Relaxed structures: GdPtBi

One point defect at a time was put into GdPtBi: Pt-on-Gd antisite; Bi interstitial; O interstitial. The perfect cell has 24 atoms. Its lattice was held, and the atoms relaxed.

GdPtBi (F-43m), spin-polarized, relaxed in PBE:
{"group": "F-43m", "cell": {"a": 6.792}, "sites": [["Bi", "4a", 0, 0, 0], ["Gd", "4b", 0, 0, 0.5], ["Pt", "4d", 0.25, 0.25, 0.75]]}

GdPtBi (F-43m), spin-polarized, relaxed in r2SCAN:
{"group": "F-43m", "cell": {"a": 6.744}, "sites": [["Bi", "4a", 0, 0, 0], ["Gd", "4b", 0, 0, 0.5], ["Pt", "4d", 0.25, 0.25, 0.75]]}

A neutral Bi interstitial in GdPtBi (F-43m), 24-atom cell, spin-polarized, relaxed in PBE:
{"group": "F-43m", "cell": {"a": 13.583}, "sites": [["Bi", "4a", 0, 0, 0], ["Bi", "16e", 0.1239, 0.1239, 0.6239], ["Bi", "16e", 0.1321, 0.1321, 0.1321], ["Gd", "16e", 0.1224, 0.1224, 0.3776], ["Gd", "16e", 0.1296, 0.1296, 0.8704], ["Pt", "4c", 0.25, 0.25, 0.25], ["Pt", "4d", 0.25, 0.25, 0.75], ["Pt", "24f", 0, 0, 0.2491]]}

A neutral Bi interstitial in GdPtBi (F-43m), 24-atom cell, spin-polarized, relaxed in r2SCAN:
{"group": "F-43m", "cell": {"a": 13.487}, "sites": [["Bi", "4a", 0, 0, 0], ["Bi", "16e", 0.1237, 0.1237, 0.6237], ["Bi", "16e", 0.132, 0.132, 0.132], ["Gd", "16e", 0.1225, 0.1225, 0.3775], ["Gd", "16e", 0.1293, 0.1293, 0.8707], ["Pt", "4c", 0.25, 0.25, 0.25], ["Pt", "4d", 0.25, 0.25, 0.75], ["Pt", "24f", 0, 0, 0.2501]]}

A neutral O interstitial in GdPtBi (F-43m), 24-atom cell, spin-polarized, relaxed in PBE:
{"group": "F-43m", "cell": {"a": 13.583}, "sites": [["Bi", "16e", 0.1318, 0.1318, 0.6318], ["Bi", "16e", 0.133, 0.133, 0.133], ["Gd", "16e", 0.1027, 0.1027, 0.8973], ["Gd", "16e", 0.1217, 0.1217, 0.3783], ["O", "4a", 0, 0, 0], ["Pt", "4c", 0.25, 0.25, 0.25], ["Pt", "4d", 0.25, 0.25, 0.75], ["Pt", "24f", 0, 0, 0.259]]}

A neutral O interstitial in GdPtBi (F-43m), 24-atom cell, spin-polarized, relaxed in r2SCAN:
{"group": "F-43m", "cell": {"a": 13.487}, "sites": [["Bi", "16e", 0.1318, 0.1318, 0.6318], ["Bi", "16e", 0.1331, 0.1331, 0.1331], ["Gd", "16e", 0.1033, 0.1033, 0.8967], ["Gd", "16e", 0.1215, 0.1215, 0.3785], ["O", "4a", 0, 0, 0], ["Pt", "4c", 0.25, 0.25, 0.25], ["Pt", "4d", 0.25, 0.25, 0.75], ["Pt", "24f", 0, 0, 0.2588]]}
